Relaxed structures: TiCr3O6

A uniaxial stress strained TiCr3O6 along [1-100]. Positive strain is tensile. The atoms and the rest of the lattice relaxed, so that the only stress is the imposed one.

TiCr3O6 (R3), -2% uniaxial strain along [1-100], spin-polarized, relaxed in PBEsol:
10
Lattice="-1.4085 -4.656 -2.4677 2.7394 -4.6295 -0.007 -1.404 -4.6457 2.4466" pbc="T T T"
O -0.099 -8.129 -1.689
O 1.359 -5.794 -0.943
O -1.492 -5.835 -0.809
Cr -0.063 -11.743 -0.023
Cr -0.027 -9.135 -0.025
Ti -0.042 -4.822 0
Cr -0.008 -2.202 -0.003
O 1.391 -8.089 0.771
O -1.422 -8.125 0.898
O 0.039 -5.781 1.683

TiCr3O6 (R3), -1% uniaxial strain along [1-100], spin-polarized, relaxed in PBEsol:
10
Lattice="-1.4093 -4.6308 -2.4551 2.7795 -4.6174 -0.0032 -1.4076 -4.6262 2.4457" pbc="T T T"
O -0.084 -8.088 -1.677
O 1.391 -5.773 -0.928
O -1.497 -5.795 -0.792
Cr -0.032 -11.699 -0.01
Cr -0.014 -9.095 -0.012
Ti -0.021 -4.806 0.002
Cr -0.004 -2.192 -0.001
O 1.433 -8.069 0.773
O -1.416 -8.087 0.897
O 0.057 -5.768 1.687

TiCr3O6 (R3), +1% uniaxial strain along [1-100], spin-polarized, relaxed in PBEsol:
10
Lattice="-1.4155 -4.5842 -2.4364 2.857 -4.5922 0.0001 -1.4156 -4.5844 2.4369" pbc="T T T"
O -0.061 -8.012 -1.665
O 1.449 -5.735 -0.903
O -1.51 -5.721 -0.769
Cr 0.022 -11.61 0.002
Cr 0.014 -9.014 0.004
Ti 0.01 -4.774 -0.005
Cr 0.003 -2.17 -0.001
O 1.512 -8.023 0.769
O -1.405 -8.011 0.884
O 0.096 -5.736 1.687

TiCr3O6 (R3), +2% uniaxial strain along [1-100], spin-polarized, relaxed in PBEsol:
10
Lattice="-1.4202 -4.5629 -2.4293 2.8948 -4.5797 0.0002 -1.4199 -4.5629 2.4292" pbc="T T T"
O -0.052 -7.976 -1.663
O 1.476 -5.717 -0.893
O -1.518 -5.687 -0.762
Cr 0.045 -11.567 0.003
Cr 0.029 -8.974 0.009
Ti 0.022 -4.758 -0.012
Cr 0.007 -2.159 -0.002
O 1.55 -7.999 0.764
O -1.401 -7.973 0.874
O 0.116 -5.718 1.685

TiCr3O6 (R3), +2% uniaxial strain along [1-100], other dimensions held, spin-polarized, relaxed in PBEsol:
10
Lattice="-1.4383 -4.6075 -2.4423 2.8766 -4.6075 0 -1.4383 -4.6075 2.4423" pbc="T T T"
O -0.085 -8.048 -1.675
O 1.45 -5.757 -0.907
O -1.538 -5.747 -0.764
Cr -0.001 -11.668 0.001
Cr -0.002 -9.05 0.003
Ti -0.001 -4.802 -0.006
Cr 0 -2.175 -0.001
O 1.519 -8.057 0.762
O -1.433 -8.049 0.891
O 0.091 -5.759 1.696
